Relaxed structures: AlN

In AlN, one Al atom in 36 was replaced by V, Pt or Au. All runs used one cell of 72 atoms, in which the atoms and the lattice relaxed.

V substituting for Al in AlN (P63mc), 1 in 36, spin-polarized, relaxed in r2SCAN:
{"group": "P3m1", "cell": {"a": 9.341, "c": 9.961}, "sites": [["Al", "1a", 0, 0, 0.9986], ["Al", "1b", "1/3", "2/3", 0.4995], ["Al", "1b", "1/3", "2/3", 0.999], ["Al", "1c", "2/3", "1/3", 0.4992], ["Al", "1c", "2/3", "1/3", 0.999], ["Al", "3d", 0.1109, 0.5555, 0.7491], ["Al", "3d", 0.1112, 0.2224, 0.2483], ["Al", "3d", 0.1114, 0.5557, 0.249], ["Al", "3d", 0.1124, 0.2247, 0.7508], ["Al", "3d", 0.4445, 0.2222, 0.7492], ["Al", "3d", 0.4445, 0.2223, 0.2491], ["Al", "6e", 0.0001, 0.3352, 0.4986], ["Al", "6e", 0.3339, 0.0002, 0.9994], ["N", "1a", 0, 0, 0.303], ["N", "1a", 0, 0, 0.8053], ["N", "1b", "1/3", "2/3", 0.3085], ["N", "1b", "1/3", "2/3", 0.808], ["N", "1c", "2/3", "1/3", 0.3084], ["N", "1c", "2/3", "1/3", 0.808], ["N", "3d", 0.1112, 0.5556, 0.5584], ["N", "3d", 0.1113, 0.2225, 0.057], ["N", "3d", 0.1114, 0.5557, 0.0584], ["N", "3d", 0.1164, 0.2328, 0.5609], ["N", "3d", 0.4443, 0.2222, 0.558], ["N", "3d", 0.4447, 0.2223, 0.0584], ["N", "6e", 0, 0.3335, 0.3078], ["N", "6e", 0.3342, 0.0005, 0.809], ["V", "1a", 0, 0, 0.5052]]}

V substituting for Al in AlN (P63mc), 1 in 36, spin-polarized, relaxed in PBEsol:
{"group": "P3m1", "cell": {"a": 9.36, "c": 9.964}, "sites": [["Al", "1a", 0, 0, 0.9987], ["Al", "1b", "1/3", "2/3", 0.4995], ["Al", "1b", "1/3", "2/3", 0.999], ["Al", "1c", "2/3", "1/3", 0.4993], ["Al", "1c", "2/3", "1/3", 0.999], ["Al", "3d", 0.1109, 0.5555, 0.7492], ["Al", "3d", 0.1109, 0.2219, 0.2493], ["Al", "3d", 0.1114, 0.5557, 0.2489], ["Al", "3d", 0.1123, 0.2246, 0.7507], ["Al", "3d", 0.4444, 0.2222, 0.7493], ["Al", "3d", 0.4445, 0.2223, 0.2491], ["Al", "6e", 0.3337, 0.0002, 0.9996], ["Al", "6e", 0.3351, 0, 0.4984], ["N", "1a", 0, 0, 0.3059], ["N", "1a", 0, 0, 0.805], ["N", "1b", "1/3", "2/3", 0.3082], ["N", "1b", "1/3", "2/3", 0.8078], ["N", "1c", "2/3", "1/3", 0.3082], ["N", "1c", "2/3", "1/3", 0.8078], ["N", "3d", 0.1111, 0.2222, 0.0573], ["N", "3d", 0.1111, 0.5556, 0.5582], ["N", "3d", 0.1114, 0.5557, 0.0581], ["N", "3d", 0.1158, 0.2316, 0.5601], ["N", "3d", 0.4443, 0.2222, 0.5578], ["N", "3d", 0.4447, 0.2224, 0.0581], ["N", "6e", 0.3336, 0, 0.3075], ["N", "6e", 0.3341, 0.0005, 0.8088], ["V", "1a", 0, 0, 0.5077]]}

Pt substituting for Al in AlN (P63mc), 1 in 36, spin-polarized, relaxed in r2SCAN:
{"group": "P3m1", "cell": {"a": 9.345, "c": 10.009}, "sites": [["Al", "1a", 0, 0, 0.001], ["Al", "1b", "1/3", "2/3", 0.4997], ["Al", "1b", "1/3", "2/3", 0.9989], ["Al", "1c", "2/3", "1/3", 0.4994], ["Al", "1c", "2/3", "1/3", 0.9991], ["Al", "3d", 0.1108, 0.5554, 0.7487], ["Al", "3d", 0.1115, 0.5558, 0.2492], ["Al", "3d", 0.1121, 0.2241, 0.7539], ["Al", "3d", 0.113, 0.2259, 0.245], ["Al", "3d", 0.4444, 0.2222, 0.249], ["Al", "3d", 0.4446, 0.2223, 0.7494], ["Al", "6e", 0.3348, 0.0005, 0.999], ["Al", "6e", 0.336, 0.0008, 0.4985], ["N", "1a", 0, 0, 0.284], ["N", "1a", 0, 0, 0.8094], ["N", "1b", "1/3", "2/3", 0.309], ["N", "1b", "1/3", "2/3", 0.8082], ["N", "1c", "2/3", "1/3", 0.3089], ["N", "1c", "2/3", "1/3", 0.8086], ["N", "3d", 0.1108, 0.5554, 0.5585], ["N", "3d", 0.1115, 0.5557, 0.0592], ["N", "3d", 0.1123, 0.2246, 0.0554], ["N", "3d", 0.122, 0.244, 0.5664], ["N", "3d", 0.4447, 0.2224, 0.5585], ["N", "3d", 0.4448, 0.2224, 0.0591], ["N", "6e", 0.0002, 0.3334, 0.3082], ["N", "6e", 0.3351, 0.0011, 0.8098], ["Pt", "1a", 0, 0, 0.4943]]}

Pt substituting for Al in AlN (P63mc), 1 in 36, spin-polarized, relaxed in PBEsol:
{"group": "P3m1", "cell": {"a": 9.362, "c": 10.018}, "sites": [["Al", "1a", 0, 0, 0.0017], ["Al", "1b", "1/3", "2/3", 0.4997], ["Al", "1b", "1/3", "2/3", 0.9989], ["Al", "1c", "2/3", "1/3", 0.4994], ["Al", "1c", "2/3", "1/3", 0.9991], ["Al", "3d", 0.1108, 0.5554, 0.7487], ["Al", "3d", 0.1116, 0.5558, 0.2493], ["Al", "3d", 0.1118, 0.2236, 0.754], ["Al", "3d", 0.113, 0.2261, 0.2454], ["Al", "3d", 0.4444, 0.2222, 0.2491], ["Al", "3d", 0.4447, 0.2223, 0.7494], ["Al", "6e", 0.3348, 0.0005, 0.9991], ["Al", "6e", 0.3357, 0.0011, 0.4984], ["N", "1a", 0, 0, 0.2846], ["N", "1a", 0, 0, 0.8102], ["N", "1b", "1/3", "2/3", 0.3089], ["N", "1b", "1/3", "2/3", 0.8081], ["N", "1c", "2/3", "1/3", 0.3088], ["N", "1c", "2/3", "1/3", 0.8086], ["N", "3d", 0.1108, 0.5554, 0.5583], ["N", "3d", 0.1115, 0.5557, 0.0591], ["N", "3d", 0.1123, 0.2246, 0.0556], ["N", "3d", 0.1211, 0.2422, 0.566], ["N", "3d", 0.4448, 0.2224, 0.059], ["N", "3d", 0.4449, 0.2224, 0.5585], ["N", "6e", 0.0001, 0.3334, 0.3081], ["N", "6e", 0.335, 0.001, 0.8097], ["Pt", "1a", 0, 0, 0.4935]]}

Au substituting for Al in AlN (P63mc), 1 in 36, spin-polarized, relaxed in r2SCAN:
{"group": "P3m1", "cell": {"a": 9.358, "c": 10.003}, "sites": [["Al", "1a", 0, 0, 0.9997], ["Al", "1b", "1/3", "2/3", 0.5001], ["Al", "1b", "1/3", "2/3", 0.9987], ["Al", "1c", "2/3", "1/3", 0.4997], ["Al", "1c", "2/3", "1/3", 0.999], ["Al", "3d", 0.1107, 0.5553, 0.7486], ["Al", "3d", 0.1117, 0.5558, 0.2492], ["Al", "3d", 0.1129, 0.2258, 0.7533], ["Al", "3d", 0.1133, 0.2267, 0.2454], ["Al", "3d", 0.4446, 0.2223, 0.7495], ["Al", "3d", 0.4447, 0.2223, 0.249], ["Al", "6e", 0.335, 0.0007, 0.9992], ["Al", "6e", 0.3367, 0.001, 0.4981], ["Au", "1a", 0, 0, 0.4995], ["N", "1a", 0, 0, 0.2837], ["N", "1a", 0, 0, 0.8071], ["N", "1b", "1/3", "2/3", 0.309], ["N", "1b", "1/3", "2/3", 0.8079], ["N", "1c", "2/3", "1/3", 0.309], ["N", "1c", "2/3", "1/3", 0.8085], ["N", "3d", 0.1107, 0.5553, 0.5584], ["N", "3d", 0.1116, 0.5558, 0.0591], ["N", "3d", 0.112, 0.224, 0.0554], ["N", "3d", 0.1266, 0.2531, 0.5668], ["N", "3d", 0.4447, 0.2224, 0.5584], ["N", "3d", 0.4449, 0.2225, 0.0591], ["N", "6e", 0, 0.3335, 0.3077], ["N", "6e", 0.3354, 0.0012, 0.8102]]}

Au substituting for Al in AlN (P63mc), 1 in 36, spin-polarized, relaxed in PBEsol:
{"group": "P3m1", "cell": {"a": 9.375, "c": 10.011}, "sites": [["Al", "1a", 0, 0, 0.0003], ["Al", "1b", "1/3", "2/3", 0.5001], ["Al", "1b", "1/3", "2/3", 0.9987], ["Al", "1c", "2/3", "1/3", 0.4997], ["Al", "1c", "2/3", "1/3", 0.999], ["Al", "3d", 0.1107, 0.5554, 0.7486], ["Al", "3d", 0.1117, 0.5559, 0.2492], ["Al", "3d", 0.1126, 0.2253, 0.7533], ["Al", "3d", 0.1133, 0.2266, 0.2459], ["Al", "3d", 0.4446, 0.2223, 0.7496], ["Al", "3d", 0.4447, 0.2223, 0.249], ["Al", "6e", 0.335, 0.0007, 0.9994], ["Al", "6e", 0.3365, 0.0012, 0.4981], ["Au", "1a", 0, 0, 0.4992], ["N", "1a", 0, 0, 0.2845], ["N", "1a", 0, 0, 0.8078], ["N", "1b", "1/3", "2/3", 0.3089], ["N", "1b", "1/3", "2/3", 0.8078], ["N", "1c", "2/3", "1/3", 0.3089], ["N", "1c", "2/3", "1/3", 0.8084], ["N", "3d", 0.1107, 0.5553, 0.5582], ["N", "3d", 0.1117, 0.5558, 0.059], ["N", "3d", 0.112, 0.224, 0.0556], ["N", "3d", 0.1257, 0.2515, 0.5663], ["N", "3d", 0.4449, 0.2224, 0.5584], ["N", "3d", 0.445, 0.2225, 0.0589], ["N", "6e", 0.3336, 0.0001, 0.3076], ["N", "6e", 0.3353, 0.0012, 0.81]]}
